Relaxed structures: AgAlGeS4

One point defect at a time was put into AgAlGeS4: Al vacancy; S vacancy; Ge vacancy. The perfect cell has 35 atoms. Its lattice was held, and the atoms relaxed.

AgAlGeS4 (I-4), relaxed in LDA (CP2K):
{"group": "I-4", "cell": {"a": 5.485, "c": 9.762}, "sites": [["Ag", "2a", 0, 0, 0], ["Al", "2b", 0, 0, 0.5], ["Ge", "2c", 0, 0.5, 0.25], ["S", "8g", 0.2299, 0.7638, 0.363]]}

A neutral Al vacancy in AgAlGeS4 (I-4), 35-atom cell, relaxed in r2SCAN (our DFT code):
{"group": "I-4", "cell": {"a": 12.835, "c": 9.653}, "sites": [["Ag", "2a", 0, 0, 0], ["Ag", "8g", 0.0987, 0.2926, 0.4808], ["Al", "8g", 0.102, 0.2995, 0.0001], ["Ge", "2c", 0, 0.5, 0.25], ["Ge", "8g", 0.0981, 0.8006, 0.7462], ["S", "8g", 0.0335, 0.647, 0.1351], ["S", "8g", 0.047, 0.166, 0.8672], ["S", "8g", 0.0603, 0.1228, 0.3781], ["S", "8g", 0.0621, 0.6537, 0.6277], ["S", "8g", 0.2388, 0.242, 0.1288]]}

A neutral Al vacancy in AgAlGeS4 (I-4), 35-atom cell, relaxed in PBEsol (our DFT code):
{"group": "I-4", "cell": {"a": 12.516, "c": 9.792}, "sites": [["Ag", "2a", 0, 0, 0], ["Ag", "8g", 0.0992, 0.2929, 0.4855], ["Al", "8g", 0.1008, 0.2986, 0.0001], ["Ge", "2c", 0, 0.5, 0.25], ["Ge", "8g", 0.0971, 0.8024, 0.7432], ["S", "8g", 0.0382, 0.6508, 0.1368], ["S", "8g", 0.0513, 0.1615, 0.864], ["S", "8g", 0.0567, 0.121, 0.3863], ["S", "8g", 0.059, 0.65, 0.6288], ["S", "8g", 0.24, 0.2443, 0.1323]]}

A neutral Al vacancy in AgAlGeS4 (I-4), 35-atom cell, relaxed in LDA (CP2K):
{"group": "I-4", "cell": {"a": 12.264, "c": 9.762}, "sites": [["Ag", "2a", 0, 0, 0], ["Ag", "8g", 0.0989, 0.2931, 0.4865], ["Al", "8g", 0.1008, 0.2985, 0.0004], ["Ge", "2c", 0, 0.5, 0.25], ["Ge", "8g", 0.0965, 0.8027, 0.7432], ["S", "8g", 0.039, 0.6532, 0.1392], ["S", "8g", 0.0541, 0.1605, 0.8619], ["S", "8g", 0.0543, 0.1198, 0.3846], ["S", "8g", 0.0583, 0.6479, 0.631], ["S", "8g", 0.2405, 0.2461, 0.1349]]}

A neutral S vacancy in AgAlGeS4 (I-4), 35-atom cell, relaxed in r2SCAN (our DFT code):
34
Lattice="0 0 -9.6534 2.87 8.61 4.8267 8.61 -2.87 -4.8267" pbc="T T T"
S 10.077 1.717 -11.039
S 7.199 -1.578 -10.914
Al 8.677 2.874 -9.691
Ag 5.558 -0.177 -9.385
S 7.423 1.441 -8.464
S 1.525 1.552 -8.342
S 9.847 4.299 -8.342
Ge 8.626 -0.016 -7.287
Ge 8.607 5.78 -7.212
Ge 2.417 0.042 -6.875
S 7.096 -1.234 -6.211
S 4.231 1.229 -6.132
S 4.36 7.016 -6.095
S 7.144 4.595 -6.013
Al 0.241 0.101 -5.063
Al 5.685 0.022 -4.919
Ag 8.603 2.85 -4.856
Ag 2.909 2.982 -4.875
Ag 8.586 -2.811 -4.846
Al 5.688 5.788 -4.712
S 10.53 4.3 -3.893
S 4.49 -1.385 -3.569
S 1.324 1.427 -3.591
S 6.948 1.373 -3.601
S 4.475 4.34 -3.45
S 6.646 7.199 -3.262
Ge 5.739 2.818 -2.414
S 7.324 4.063 -1.416
S 1.48 4.066 -1.307
S 4.328 1.588 -1.205
Al 2.853 2.814 0.011
Ag 6.01 5.433 0.181
S 4.153 4.231 1.244
Ge 2.984 5.789 2.326

A neutral S vacancy in AgAlGeS4 (I-4), 35-atom cell, relaxed in PBEsol (our DFT code):
34
Lattice="0 0 -9.7923 2.7986 8.3959 4.8962 8.3959 -2.7986 -4.8962" pbc="T T T"
S 9.81 1.602 -11.189
S 7.018 -1.49 -11.073
Al 8.46 2.795 -9.821
Ag 5.435 -0.148 -9.577
S 7.17 1.418 -8.557
S 1.419 1.538 -8.438
S 9.659 4.168 -8.441
Ge 8.407 -0.033 -7.393
Ge 8.379 5.632 -7.321
Ge 2.37 0.039 -6.988
S 6.907 -1.279 -6.297
S 4.169 1.262 -6.257
S 4.272 6.906 -6.198
S 6.928 4.409 -6.135
Al 0.242 0.079 -5.14
Al 5.558 0.025 -4.99
Ag 8.374 -2.758 -4.899
Ag 8.387 2.783 -4.93
Ag 2.851 2.889 -4.933
Al 5.551 5.651 -4.79
S 10.188 4.222 -3.904
S 4.316 -1.316 -3.608
S 6.842 1.324 -3.629
S 1.348 1.362 -3.637
S 4.303 4.264 -3.487
S 6.559 7.025 -3.33
Ge 5.595 2.757 -2.45
S 7.168 4.024 -1.444
S 4.188 1.495 -1.254
S 1.453 4.018 -1.344
Al 2.765 2.74 0.011
Ag 5.89 5.27 0.197
S 4.088 4.103 1.277
Ge 2.897 5.647 2.373

A neutral S vacancy in AgAlGeS4 (I-4), 35-atom cell, relaxed in LDA (CP2K):
34
Lattice="0 0 -9.7624 2.7423 8.2268 4.8812 8.2268 -2.7423 -4.8812" pbc="T T T"
S 9.59 1.543 -11.167
S 6.896 -1.461 -11.061
Al 8.283 2.736 -9.789
Ag 5.344 -0.145 -9.579
S 7 1.406 -8.502
S 1.373 1.518 -8.384
S 9.478 4.061 -8.395
Ge 8.232 -0.043 -7.372
Ge 8.201 5.512 -7.302
Ge 2.349 0.033 -6.968
S 6.749 -1.281 -6.289
S 4.123 1.265 -6.259
S 4.204 6.781 -6.201
S 6.758 4.289 -6.148
Al 0.256 0.045 -5.126
Al 5.46 0.032 -4.964
Ag 8.208 -2.71 -4.882
Ag 8.221 2.732 -4.909
Ag 2.796 2.827 -4.908
Al 5.44 5.534 -4.78
S 9.947 4.166 -3.842
S 4.21 -1.255 -3.574
S 1.337 1.308 -3.608
S 6.734 1.281 -3.581
S 4.195 4.202 -3.45
S 6.464 6.861 -3.316
Ge 5.483 2.706 -2.438
S 1.43 3.945 -1.354
S 7.035 3.971 -1.447
S 4.082 1.442 -1.278
Al 2.705 2.678 0.011
Ag 5.728 5.243 0.129
S 4.02 4.017 1.276
Ge 2.829 5.529 2.372

A neutral Ge vacancy in AgAlGeS4 (I-4), 35-atom cell, relaxed in r2SCAN (our DFT code):
{"group": "I-4", "cell": {"a": 12.835, "c": 9.653}, "sites": [["Ag", "2a", 0, 0, 0], ["Ag", "8g", 0.106, 0.2907, 0.5159], ["Al", "2b", 0, 0, 0.5], ["Al", "8g", 0.0945, 0.3183, 0.9893], ["Ge", "8g", 0.1084, 0.8084, 0.7604], ["S", "8g", 0.0274, 0.5782, 0.0932], ["S", "8g", 0.0359, 0.1714, 0.8854], ["S", "8g", 0.0465, 0.1368, 0.3625], ["S", "8g", 0.0639, 0.6643, 0.6537], ["S", "8g", 0.2243, 0.2591, 0.1323]]}

A neutral Ge vacancy in AgAlGeS4 (I-4), 35-atom cell, relaxed in PBEsol (our DFT code):
{"group": "I-4", "cell": {"a": 12.516, "c": 9.792}, "sites": [["Ag", "2c", 0, 0.5, 0.25], ["Ag", "8g", 0.1047, 0.7913, 0.7635], ["Al", "2d", 0, 0.5, 0.75], ["Al", "8g", 0.0949, 0.8172, 0.2383], ["Ge", "8g", 0.1071, 0.3091, 0.0096], ["S", "8g", 0.0287, 0.0798, 0.3499], ["S", "8g", 0.0429, 0.6408, 0.6122], ["S", "8g", 0.043, 0.6664, 0.1282], ["S", "8g", 0.0594, 0.1611, 0.9045], ["S", "8g", 0.2284, 0.7599, 0.381]]}

A neutral Ge vacancy in AgAlGeS4 (I-4), 35-atom cell, relaxed in LDA (CP2K):
{"group": "I-4", "cell": {"a": 12.264, "c": 9.762}, "sites": [["Ag", "2c", 0, 0.5, 0.25], ["Ag", "8g", 0.1051, 0.7915, 0.7626], ["Al", "2d", 0, 0.5, 0.75], ["Al", "8g", 0.0949, 0.8162, 0.2394], ["Ge", "8g", 0.1068, 0.3091, 0.0084], ["S", "8g", 0.0291, 0.0814, 0.3544], ["S", "8g", 0.0404, 0.6418, 0.6103], ["S", "8g", 0.0458, 0.6651, 0.124], ["S", "8g", 0.0589, 0.1595, 0.9046], ["S", "8g", 0.229, 0.7618, 0.3843]]}
